Sn5Si4C3 (Cm)

This crystal was modelled from Ge5Si4C3 (Cm; itself made from Si by substitution) by replacing Ge by Sn.

Structure relaxed by PBE in the program VASP. Relaxed separately: the machine-learned potential MACE-MPA-0.

Computing times, on virtual CPUs of a shared server
Method | k-points | One run
PBE (VASP) | 8×8×4 | not given
SCAN (GPAW) | 8×8×4 | 12 min on 8 CPUs
MACE-MPA-0 | n/a | under 1 s on 1 CPU
One run is the wall time to compute the 12-atom cell from scratch, at fixed geometry with those k-points, plus any analysis of its bands, orbitals and charges, which differs between methods.

The density of states is a broadened average over interpolated bands, and can be 20% or more from the value at the Fermi level itself. The orbitals' densities at the program's own Fermi level add up to more than the PBE density of states. Two such values in three are over 10% too low, and some by half. The formation energy's elemental references include diamond-cubic C.

The crystal is monoclinic (Cm). Its primitive cell in fractional coordinates:
a, b, c = 3.601, 7.533, 9.682 Å; α, β, γ = 108.11°, 90°, 103.83°
C 0.1947 0.3895 0.4495
C 0.5377 0.0755 0.1308
C 0.7534 0.5068 0.94
Si 0.4619 0.9238 0.9285
Si 0.4296 0.8591 0.1953
Si 0.2689 0.5379 0.0409
Si 0.8542 0.7083 0.8505
Sn 0.0835 0.167 0.5553
Sn 0.5986 0.1971 0.7983
Sn 0.7817 0.5634 0.547
Sn 0.8976 0.7953 0.3628
Sn 0.1382 0.2763 0.2011

At 0 K, MACE-MPA-0 finds no imaginary vibration in a supercell of 24 atoms. In PBE it is unstable against its elements.

Property | PBE | MACE-MPA-0
Formation energy (eV/atom) | 0.506 | 0.403
Volume per atom (Å³) | 20.13 | 19.89
Bulk modulus (GPa) | n/a | 72
Density of states within 0.4 eV of E_F (states/eV per atom) | 0.27 | n/a

It has no band gap in PBE.